Relaxed structures: Mg5Rh4Pd

Films of Mg5Rh4Pd with (110) faces were cut to different thicknesses. Each has the bulk's composition, and bare surfaces. The in-plane lattice was held at the bulk's, and all atoms relaxed.

Mg5Rh4Pd (P4/mmm), relaxed in PBEsol (VASP):
{"group": "P4/mmm", "cell": {"a": 3.094, "c": 15.468}, "sites": [["Mg", "1a", 0, 0, 0], ["Mg", "2g", 0, 0, 0.1982], ["Mg", "2g", 0, 0, 0.3952], ["Pd", "1d", 0.5, 0.5, 0.5], ["Rh", "2h", 0.5, 0.5, 0.0989], ["Rh", "2h", 0.5, 0.5, 0.2978]]}

The (110) surface of Mg5Rh4Pd (P4/mmm), 4.4 Å film, relaxed in r2SCAN (VASP):
20
Lattice="15.506 0 0 0 4.3826 0 0 0 15.1878" pbc="T T F"
Mg 3.073 2.191 5.992
Mg 12.433 2.191 5.992
Mg 0 2.191 6.284
Mg 6.182 2.191 6.304
Mg 9.324 2.191 6.304
Pd 7.753 0 6.701
Rh 1.703 0 6.895
Rh 4.446 0 6.903
Rh 11.06 0 6.903
Rh 13.803 0 6.895
Rh 1.703 2.191 8.293
Rh 4.446 2.191 8.285
Rh 11.06 2.191 8.285
Rh 13.803 2.191 8.293
Pd 7.753 2.191 8.487
Mg 0 0 8.904
Mg 6.182 0 8.884
Mg 9.324 0 8.884
Mg 3.073 0 9.196
Mg 12.433 0 9.196

The (110) surface of Mg5Rh4Pd (P4/mmm), 4.4 Å film, relaxed in PBEsol (VASP):
20
Lattice="15.4677 0 0 0 4.3754 0 0 0 15.1878" pbc="T T F"
Mg 3.067 2.188 5.928
Mg 12.401 2.188 5.928
Mg 0 2.188 6.278
Mg 6.177 2.188 6.279
Mg 9.291 2.188 6.279
Pd 7.734 0 6.724
Rh 1.737 0 6.925
Rh 4.412 0 6.942
Rh 11.056 0 6.942
Rh 13.73 0 6.925
Rh 4.412 2.188 8.246
Rh 11.056 2.188 8.246
Rh 1.737 2.188 8.263
Rh 13.73 2.188 8.263
Pd 7.734 2.188 8.463
Mg 0 0 8.91
Mg 6.177 0 8.909
Mg 9.291 0 8.909
Mg 3.067 0 9.26
Mg 12.401 0 9.26

The (110) surface of Mg5Rh4Pd (P4/mmm), 6.6 Å film, relaxed in r2SCAN (VASP):
30
Lattice="15.506 0 0 0 4.3826 0 0 0 17.3756" pbc="T T F"
Mg 6.138 2.191 6.431
Mg 9.368 2.191 6.431
Mg 0 2.191 6.454
Mg 3.074 2.191 6.468
Mg 12.432 2.191 6.468
Rh 1.536 0 6.594
Rh 4.597 0 6.6
Pd 7.753 0 6.618
Rh 10.909 0 6.6
Rh 13.97 0 6.594
Mg 0 0 8.688
Mg 3.072 0 8.688
Mg 6.131 0 8.688
Mg 9.375 0 8.688
Mg 12.434 0 8.688
Rh 1.522 2.191 8.688
Rh 4.638 2.191 8.688
Pd 7.753 2.191 8.688
Rh 10.868 2.191 8.688
Rh 13.984 2.191 8.688
Rh 1.536 0 10.781
Rh 4.597 0 10.776
Pd 7.753 0 10.757
Rh 10.909 0 10.776
Rh 13.97 0 10.781
Mg 0 2.191 10.921
Mg 3.074 2.191 10.908
Mg 6.138 2.191 10.944
Mg 9.368 2.191 10.944
Mg 12.432 2.191 10.908

The (110) surface of Mg5Rh4Pd (P4/mmm), 6.6 Å film, relaxed in PBEsol (VASP):
30
Lattice="15.4677 0 0 0 4.3754 0 0 0 17.3756" pbc="T T F"
Mg 0 2.188 6.432
Mg 6.125 2.188 6.419
Mg 9.343 2.188 6.419
Mg 3.065 2.188 6.451
Mg 12.403 2.188 6.451
Rh 1.532 0 6.606
Rh 4.584 0 6.62
Pd 7.734 0 6.62
Rh 10.884 0 6.62
Rh 13.935 0 6.606
Mg 0 0 8.688
Mg 3.06 0 8.688
Mg 6.13 0 8.688
Mg 9.337 0 8.688
Mg 12.408 0 8.688
Rh 1.515 2.188 8.688
Rh 4.627 2.188 8.688
Pd 7.734 2.188 8.688
Rh 10.84 2.188 8.688
Rh 13.953 2.188 8.688
Rh 1.532 0 10.77
Rh 4.584 0 10.755
Pd 7.734 0 10.755
Rh 10.884 0 10.755
Rh 13.935 0 10.77
Mg 0 2.188 10.943
Mg 3.065 2.188 10.925
Mg 12.403 2.188 10.925
Mg 6.125 2.188 10.957
Mg 9.343 2.188 10.957

The (110) surface of Mg5Rh4Pd (P4/mmm), 8.8 Å film, relaxed in r2SCAN (VASP):
40
Lattice="15.506 0 0 0 4.3826 0 0 0 19.5634" pbc="T T F"
Mg 0 2.191 6.432
Mg 3.065 2.191 6.429
Mg 6.136 2.191 6.391
Mg 9.37 2.191 6.391
Mg 12.441 2.191 6.429
Rh 1.547 0 6.622
Rh 4.582 0 6.62
Pd 7.753 0 6.634
Rh 10.924 0 6.62
Rh 13.959 0 6.622
Rh 4.636 2.191 8.638
Pd 7.753 2.191 8.625
Rh 10.87 2.191 8.638
Mg 0 0 8.732
Mg 3.077 0 8.747
Mg 6.131 0 8.729
Mg 9.375 0 8.729
Mg 12.429 0 8.747
Rh 1.531 2.191 8.655
Rh 13.975 2.191 8.655
Mg 0 2.191 10.832
Mg 3.077 2.191 10.816
Mg 6.131 2.191 10.834
Mg 9.375 2.191 10.834
Mg 12.429 2.191 10.816
Rh 1.531 0 10.908
Rh 4.636 0 10.925
Pd 7.753 0 10.939
Rh 10.87 0 10.925
Rh 13.975 0 10.908
Rh 1.547 2.191 12.941
Rh 4.582 2.191 12.943
Pd 7.753 2.191 12.93
Rh 10.924 2.191 12.943
Rh 13.959 2.191 12.941
Mg 0 0 13.132
Mg 3.065 0 13.135
Mg 12.441 0 13.135
Mg 6.136 0 13.172
Mg 9.37 0 13.172

The (110) surface of Mg5Rh4Pd (P4/mmm), 8.8 Å film, relaxed in PBEsol (VASP):
40
Lattice="15.4677 0 0 0 4.3754 0 0 0 19.5634" pbc="T T F"
Mg 0 2.188 6.379
Mg 3.06 2.188 6.376
Mg 6.128 2.188 6.359
Mg 9.34 2.188 6.359
Mg 12.408 2.188 6.376
Rh 1.544 0 6.671
Rh 4.566 0 6.668
Pd 7.734 0 6.656
Rh 10.902 0 6.668
Rh 13.924 0 6.671
Rh 1.528 2.188 8.61
Rh 4.626 2.188 8.599
Pd 7.734 2.188 8.598
Rh 10.841 2.188 8.599
Rh 13.94 2.188 8.61
Mg 0 0 8.773
Mg 3.07 0 8.787
Mg 6.127 0 8.758
Mg 9.34 0 8.758
Mg 12.397 0 8.787
Mg 0 2.188 10.791
Mg 3.07 2.188 10.776
Mg 6.127 2.188 10.805
Mg 9.34 2.188 10.805
Mg 12.397 2.188 10.776
Rh 1.528 0 10.954
Rh 4.626 0 10.964
Pd 7.734 0 10.966
Rh 10.841 0 10.964
Rh 13.94 0 10.954
Rh 1.544 2.188 12.893
Rh 4.566 2.188 12.896
Pd 7.734 2.188 12.908
Rh 10.902 2.188 12.896
Rh 13.924 2.188 12.893
Mg 0 0 13.185
Mg 3.06 0 13.187
Mg 6.128 0 13.205
Mg 9.34 0 13.205
Mg 12.408 0 13.187
